Relaxed structures: GeSi3O8

A uniaxial stress strained GeSi3O8 along [100]. Positive strain is tensile. Indices refer to the conventional cell of the ordered crystal (P2/m). On the tetragonal axes of the simpler crystal in which Si and Ge aren't told apart, [100] is of the type <100>. The atoms and the rest of the lattice relaxed, so that the only stress is the imposed one.

GeSi3O8 (P2/m), -0.8% uniaxial strain along [100], relaxed in PBEsol (VASP):
{"group": "P2/m", "cell": {"a": 4.213, "b": 2.737, "c": 8.549, "beta": 90.26}, "sites": [["Ge", "1a", 0, 0, 0], ["O", "2m", 0.3019, 0, 0.3504], ["O", "2m", 0.3111, 0, 0.8365], ["O", "2n", 0.1958, 0.5, 0.594], ["O", "2n", 0.2079, 0.5, 0.1021], ["Si", "1c", 0, 0, 0.5], ["Si", "2n", 0.4998, 0.5, 0.743]]}

GeSi3O8 (P2/m), -1.6% uniaxial strain along [100], relaxed in PBEsol (VASP):
{"group": "P2/m", "cell": {"a": 4.179, "b": 2.74, "c": 8.579, "beta": 90.26}, "sites": [["Ge", "1a", 0, 0, 0], ["O", "2m", 0.2995, 0, 0.3495], ["O", "2m", 0.3085, 0, 0.8354], ["O", "2n", 0.1982, 0.5, 0.593], ["O", "2n", 0.2104, 0.5, 0.1012], ["Si", "1c", 0, 0, 0.5], ["Si", "2n", 0.4998, 0.5, 0.743]]}

GeSi3O8 (P2/m), -2.4% uniaxial strain along [100], relaxed in PBEsol (VASP):
{"group": "P2/m", "cell": {"a": 4.145, "b": 2.743, "c": 8.61, "beta": 90.26}, "sites": [["Ge", "1a", 0, 0, 0], ["O", "2m", 0.2969, 0, 0.3484], ["O", "2m", 0.3056, 0, 0.8342], ["O", "2n", 0.2008, 0.5, 0.5919], ["O", "2n", 0.2131, 0.5, 0.1001], ["Si", "1c", 0, 0, 0.5], ["Si", "2n", 0.4998, 0.5, 0.743]]}

GeSi3O8 (P2/m), -2.4% uniaxial strain along [100], other dimensions held, relaxed in PBEsol (VASP):
{"group": "P2/m", "cell": {"a": 4.145, "b": 2.734, "c": 8.519, "beta": 90.26}, "sites": [["Ge", "1a", 0, 0, 0], ["O", "2m", 0.2984, 0, 0.3493], ["O", "2m", 0.3067, 0, 0.8354], ["O", "2n", 0.1994, 0.5, 0.593], ["O", "2n", 0.212, 0.5, 0.101], ["Si", "1c", 0, 0, 0.5], ["Si", "2n", 0.4998, 0.5, 0.7431]]}
